Relaxed structures: ZrIrCuAl

One point defect at a time was put into ZrIrCuAl: Zr vacancy; Al-on-Zr antisite; Ir vacancy. The perfect cell has 32 atoms. Its lattice was held, and the atoms relaxed.

A neutral Zr vacancy in ZrIrCuAl (F-43m), 32-atom cell, relaxed in r2SCAN (VASP):
{"group": "F-43m", "cell": {"a": 12.578}, "sites": [["Al", "4c", 0.25, 0.25, 0.25], ["Al", "4d", 0.25, 0.25, 0.75], ["Al", "24f", 0, 0, 0.2504], ["Cu", "16e", 0.0744, 0.0744, 0.9256], ["Cu", "16e", 0.1265, 0.1265, 0.3735], ["Ir", "16e", 0.1231, 0.1231, 0.6231], ["Ir", "16e", 0.1281, 0.1281, 0.1281], ["Zr", "4b", 0, 0, 0.5], ["Zr", "24g", 0.0091, 0.25, 0.75]]}

A neutral Zr vacancy in ZrIrCuAl (F-43m), 32-atom cell, relaxed in PBEsol (VASP):
{"group": "F-43m", "cell": {"a": 12.519}, "sites": [["Al", "4c", 0.25, 0.25, 0.25], ["Al", "4d", 0.25, 0.25, 0.75], ["Al", "24f", 0, 0, 0.2505], ["Cu", "16e", 0.075, 0.075, 0.925], ["Cu", "16e", 0.1267, 0.1267, 0.3733], ["Ir", "16e", 0.1229, 0.1229, 0.6229], ["Ir", "16e", 0.1281, 0.1281, 0.1281], ["Zr", "4b", 0, 0, 0.5], ["Zr", "24g", 0.0091, 0.25, 0.75]]}

A neutral Al-on-Zr antisite in ZrIrCuAl (F-43m), 32-atom cell, relaxed in r2SCAN (VASP):
{"group": "F-43m", "cell": {"a": 12.578}, "sites": [["Al", "4a", 0, 0, 0], ["Al", "4c", 0.25, 0.25, 0.25], ["Al", "4d", 0.25, 0.25, 0.75], ["Al", "24f", 0, 0, 0.2497], ["Cu", "16e", 0.1123, 0.1123, 0.8877], ["Cu", "16e", 0.1244, 0.1244, 0.3756], ["Ir", "16e", 0.1223, 0.1223, 0.1223], ["Ir", "16e", 0.1252, 0.1252, 0.6252], ["Zr", "4b", 0, 0, 0.5], ["Zr", "24g", 0.0018, 0.25, 0.75]]}

A neutral Al-on-Zr antisite in ZrIrCuAl (F-43m), 32-atom cell, relaxed in PBEsol (VASP):
{"group": "F-43m", "cell": {"a": 12.519}, "sites": [["Al", "4a", 0, 0, 0], ["Al", "4c", 0.25, 0.25, 0.25], ["Al", "4d", 0.25, 0.25, 0.75], ["Al", "24f", 0, 0, 0.2503], ["Cu", "16e", 0.113, 0.113, 0.887], ["Cu", "16e", 0.1244, 0.1244, 0.3756], ["Ir", "16e", 0.1223, 0.1223, 0.1223], ["Ir", "16e", 0.1252, 0.1252, 0.6252], ["Zr", "4b", 0, 0, 0.5], ["Zr", "24g", 0.0016, 0.25, 0.75]]}

A neutral Ir vacancy in ZrIrCuAl (F-43m), 32-atom cell, relaxed in r2SCAN (VASP):
{"group": "F-43m", "cell": {"a": 12.578}, "sites": [["Al", "16e", 0.1221, 0.1221, 0.8779], ["Al", "16e", 0.1235, 0.1235, 0.3765], ["Cu", "4a", 0, 0, 0], ["Cu", "4b", 0, 0, 0.5], ["Cu", "24g", 0.0032, 0.25, 0.25], ["Ir", "4c", 0.25, 0.25, 0.25], ["Ir", "24f", 0, 0, 0.2538], ["Zr", "16e", 0.1251, 0.1251, 0.1251], ["Zr", "16e", 0.1308, 0.1308, 0.6308]]}

A neutral Ir vacancy in ZrIrCuAl (F-43m), 32-atom cell, relaxed in PBEsol (VASP):
{"group": "F-43m", "cell": {"a": 12.519}, "sites": [["Al", "16e", 0.1225, 0.1225, 0.8775], ["Al", "16e", 0.1235, 0.1235, 0.3765], ["Cu", "4a", 0, 0, 0], ["Cu", "4b", 0, 0, 0.5], ["Cu", "24g", 0.0041, 0.25, 0.25], ["Ir", "4c", 0.25, 0.25, 0.25], ["Ir", "24f", 0, 0, 0.2539], ["Zr", "16e", 0.125, 0.125, 0.125], ["Zr", "16e", 0.1311, 0.1311, 0.6311]]}
